Relaxed structures: Pb2STe

Biaxial strain was applied to Pb2STe in the (100) plane. Positive strain is tensile. Indices refer to the conventional cell of the ordered crystal (Pmm2). The atoms and the rest of the lattice relaxed, so that the only stress is the imposed one.

Pb2STe (Pmm2), unstable to distortion according to a learned potential, relaxed in r2SCAN (VASP):
{"group": "Pmm2", "cell": {"a": 4.412, "b": 6.283, "c": 4.608}, "sites": [["Pb", "1a", 0, 0, 0.1714], ["Pb", "1d", 0.5, 0.5, 0.7624], ["S", "1c", 0.5, 0, 0.7844], ["Te", "1b", 0, 0.5, 0.2818]]}

Pb2STe (Pmm2), unstable to distortion according to a learned potential, relaxed in PBEsol (ABINIT):
{"group": "Pmm2", "cell": {"a": 4.368, "b": 6.199, "c": 4.509}, "sites": [["Pb", "1a", 0, 0, 0.1757], ["Pb", "1d", 0.5, 0.5, 0.7675], ["S", "1c", 0.5, 0, 0.7745], ["Te", "1b", 0, 0.5, 0.2822]]}

Pb2STe (Pmm2), -3% biaxial strain in the (100) plane, relaxed in r2SCAN (VASP):
{"group": "Pmm2", "cell": {"a": 4.525, "b": 6.094, "c": 4.47}, "sites": [["Pb", "1a", 0, 0, 0.158], ["Pb", "1d", 0.5, 0.5, 0.7755], ["S", "1c", 0.5, 0, 0.7676], ["Te", "1b", 0, 0.5, 0.2989]]}

Pb2STe (Pmm2), -3% biaxial strain in the (100) plane, relaxed in PBEsol (ABINIT):
{"group": "Pmm2", "cell": {"a": 4.484, "b": 6.013, "c": 4.374}, "sites": [["Pb", "1a", 0, 0, 0.1585], ["Pb", "1d", 0.5, 0.5, 0.7834], ["S", "1c", 0.5, 0, 0.7551], ["Te", "1b", 0, 0.5, 0.303]]}

Pb2STe (Pmm2), -1.5% biaxial strain in the (100) plane, relaxed in r2SCAN (VASP):
{"group": "Pmm2", "cell": {"a": 4.464, "b": 6.188, "c": 4.539}, "sites": [["Pb", "1a", 0, 0, 0.1668], ["Pb", "1d", 0.5, 0.5, 0.7676], ["S", "1c", 0.5, 0, 0.777], ["Te", "1b", 0, 0.5, 0.2886]]}

Pb2STe (Pmm2), -1.5% biaxial strain in the (100) plane, relaxed in PBEsol (ABINIT):
{"group": "Pmm2", "cell": {"a": 4.42, "b": 6.106, "c": 4.441}, "sites": [["Pb", "1a", 0, 0, 0.1702], ["Pb", "1d", 0.5, 0.5, 0.7732], ["S", "1c", 0.5, 0, 0.7663], ["Te", "1b", 0, 0.5, 0.2903]]}

Pb2STe (Pmm2), +1.5% biaxial strain in the (100) plane, relaxed in r2SCAN (VASP):
{"group": "Pmm2", "cell": {"a": 4.367, "b": 6.376, "c": 4.677}, "sites": [["Pb", "1a", 0, 0, 0.1732], ["Pb", "1d", 0.5, 0.5, 0.7583], ["S", "1c", 0.5, 0, 0.7905], ["Te", "1b", 0, 0.5, 0.278]]}

Pb2STe (Pmm2), +1.5% biaxial strain in the (100) plane, relaxed in PBEsol (ABINIT):
{"group": "Pmm2", "cell": {"a": 4.324, "b": 6.292, "c": 4.576}, "sites": [["Pb", "1a", 0, 0, 0.1788], ["Pb", "1d", 0.5, 0.5, 0.7624], ["S", "1c", 0.5, 0, 0.7828], ["Te", "1b", 0, 0.5, 0.2759]]}

Pb2STe (Pmm2), +3% biaxial strain in the (100) plane, relaxed in r2SCAN (VASP):
{"group": "Pmm2", "cell": {"a": 4.326, "b": 6.471, "c": 4.746}, "sites": [["Pb", "1a", 0, 0, 0.1734], ["Pb", "1d", 0.5, 0.5, 0.7537], ["S", "1c", 0.5, 0, 0.7957], ["Te", "1b", 0, 0.5, 0.2772]]}

Pb2STe (Pmm2), +3% biaxial strain in the (100) plane, relaxed in PBEsol (ABINIT):
{"group": "Pmm2", "cell": {"a": 4.284, "b": 6.385, "c": 4.644}, "sites": [["Pb", "1a", 0, 0, 0.1788], ["Pb", "1d", 0.5, 0.5, 0.7602], ["S", "1c", 0.5, 0, 0.7879], ["Te", "1b", 0, 0.5, 0.2732]]}

Pb2STe (Pmm2), +3% biaxial strain in the (100) plane, other dimensions held, relaxed in r2SCAN (VASP):
{"group": "Pmm2", "cell": {"a": 4.413, "b": 6.471, "c": 4.746}, "sites": [["Pb", "1a", 0, 0, 0.1687], ["Pb", "1d", 0.5, 0.5, 0.7518], ["S", "1c", 0.5, 0, 0.7978], ["Te", "1b", 0, 0.5, 0.2816]]}

Pb2STe (Pmm2), +3% biaxial strain in the (100) plane, other dimensions held, relaxed in PBEsol (ABINIT):
{"group": "Pmm2", "cell": {"a": 4.368, "b": 6.385, "c": 4.644}, "sites": [["Pb", "1a", 0, 0, 0.1736], ["Pb", "1d", 0.5, 0.5, 0.76], ["S", "1c", 0.5, 0, 0.7903], ["Te", "1b", 0, 0.5, 0.2761]]}
